Relaxed structures: AsSeCl

One point defect at a time was put into a sheet of AsSeCl: Cl vacancy; Se-on-Cl antisite; As-on-Se antisite. The perfect cell has 36 atoms. Its lattice was held, and the atoms relaxed.

A sheet of AsSeCl, relaxed in PBEsol (VASP):
36
Lattice="11.077 6.4109 0 -11.077 6.4109 0 0 0 16.2571" pbc="T T F"
Cl -2.769 2.577 6.527
Cl 0.923 2.577 6.527
Cl -6.462 8.988 6.527
Cl -2.769 8.988 6.527
Cl 0.923 8.988 6.527
Cl 4.615 8.988 6.527
Se -8.308 5.836 6.616
Se -4.615 5.836 6.616
Se -0.923 5.836 6.616
Se 2.769 5.836 6.616
Se 6.462 5.836 6.616
Se -0.923 12.247 6.616
As -0.923 1.451 8.144
As -6.462 4.854 8.113
As -2.769 4.854 8.113
As 0.923 4.854 8.113
As 4.615 4.854 8.113
As 8.308 4.854 8.113
As -8.308 7.861 8.144
As -4.615 7.861 8.144
As -0.923 7.861 8.144
As 2.769 7.861 8.144
As 6.462 7.861 8.144
As 0.923 11.265 8.113
Se -10.154 6.879 9.641
Se -6.462 6.879 9.641
Se -2.769 6.879 9.641
Se 0.923 6.879 9.641
Se 4.615 6.879 9.641
Se 8.308 6.879 9.641
Cl -4.615 3.727 9.73
Cl -0.923 3.727 9.73
Cl 2.769 3.727 9.73
Cl -4.615 10.138 9.73
Cl -0.923 10.138 9.73
Cl 2.769 10.138 9.73

A neutral Cl vacancy in a sheet of AsSeCl, 36-atom cell, spin-polarized, relaxed in PBEsol (VASP):
35
Lattice="11.077 6.4109 0 -11.077 6.4109 0 0 0 16.2571" pbc="T T F"
Cl -2.647 2.617 6.544
Cl 4.494 2.617 6.544
Cl -2.711 8.984 6.518
Cl 4.557 8.984 6.518
Cl 0.923 9.106 6.549
Se -4.639 5.814 6.6
Se -0.928 5.823 6.609
Se 2.774 5.823 6.609
Se 6.486 5.814 6.6
Se -8.366 5.864 6.666
Se -0.865 12.275 6.666
As -2.773 4.828 8.1
As 0.923 4.809 8.109
As 4.619 4.828 8.1
As -6.467 4.896 8.105
As 8.313 4.896 8.105
As -0.968 7.843 8.134
As 2.814 7.843 8.134
As -4.657 7.881 8.104
As 6.503 7.881 8.104
As -0.696 1.452 8.185
As -8.535 7.863 8.185
As 0.923 11.174 8.152
Se 0.923 6.761 9.603
Se -6.486 6.948 9.586
Se -2.819 6.904 9.608
Se 4.666 6.904 9.608
Se 8.332 6.948 9.586
Cl -4.574 3.692 9.716
Cl -4.657 10.103 9.716
Cl -0.904 10.082 9.745
Cl 2.75 10.082 9.745
Cl -0.926 3.79 9.764
Cl 2.773 3.79 9.764
Se -10.154 6.801 9.773

A neutral Se-on-Cl antisite in a sheet of AsSeCl, 36-atom cell, relaxed in PBEsol (VASP):
36
Lattice="11.077 6.4109 0 -11.077 6.4109 0 0 0 16.2571" pbc="T T F"
Cl -2.722 2.574 6.54
Cl -6.509 8.985 6.54
Cl -2.789 8.988 6.514
Cl 0.923 8.991 6.52
Cl 4.635 8.988 6.514
Se 0.923 2.606 6.568
Se -4.592 5.83 6.618
Se -0.905 5.822 6.612
Se 2.751 5.822 6.612
Se 6.438 5.83 6.618
Se -8.317 5.865 6.633
Se -0.914 12.276 6.633
As 0.923 4.742 8.048
As -0.853 1.507 8.11
As -6.454 4.883 8.129
As -2.761 4.851 8.101
As 4.608 4.851 8.101
As 8.3 4.883 8.129
As -8.378 7.918 8.11
As 0.923 11.287 8.143
As -4.598 7.849 8.167
As 6.444 7.849 8.167
As -0.878 7.857 8.151
As 2.724 7.857 8.151
Se -2.739 6.872 9.631
Se 4.585 6.872 9.631
Cl -4.58 3.665 9.713
Cl -0.888 3.706 9.714
Cl 2.734 3.706 9.714
Se -6.366 6.836 9.661
Se 8.212 6.836 9.661
Se -10.154 6.883 9.656
Se 0.923 6.971 9.655
Cl -4.651 10.075 9.713
Cl -0.948 10.181 9.728
Cl 2.794 10.181 9.728

A neutral As-on-Se antisite in a sheet of AsSeCl, 36-atom cell, relaxed in PBEsol (VASP):
36
Lattice="11.077 6.4109 0 -11.077 6.4109 0 0 0 16.2571" pbc="T T F"
Cl -2.801 2.574 6.54
Cl 0.929 2.628 6.534
As 2.769 5.86 6.538
Cl -6.467 9.039 6.534
Cl -2.738 8.985 6.54
Se -4.609 5.839 6.615
Se -0.911 5.832 6.621
Se 6.45 5.832 6.621
Se -8.308 5.876 6.609
Cl 0.969 8.943 6.558
Cl 4.57 8.943 6.558
Se -0.929 12.25 6.615
As 0.978 4.893 8.03
As 4.56 4.893 8.03
As -2.779 4.828 8.125
As 8.318 4.828 8.125
As -6.483 4.884 8.109
As 2.769 7.787 8.137
As 0.944 11.295 8.109
As -0.949 1.467 8.158
As -0.902 7.843 8.162
As 6.44 7.843 8.162
As -8.308 7.906 8.164
As -4.589 7.878 8.158
Se -10.161 6.897 9.633
Se -6.454 6.897 9.633
Se -2.765 6.868 9.643
Se 8.303 6.868 9.643
Cl -1.041 3.627 9.747
Cl -4.637 3.736 9.719
Cl 2.769 3.672 9.735
Se 0.923 6.846 9.651
Se 4.616 6.846 9.651
Cl -4.497 10.037 9.747
Cl -0.902 10.147 9.719
Cl 2.769 10.31 9.753
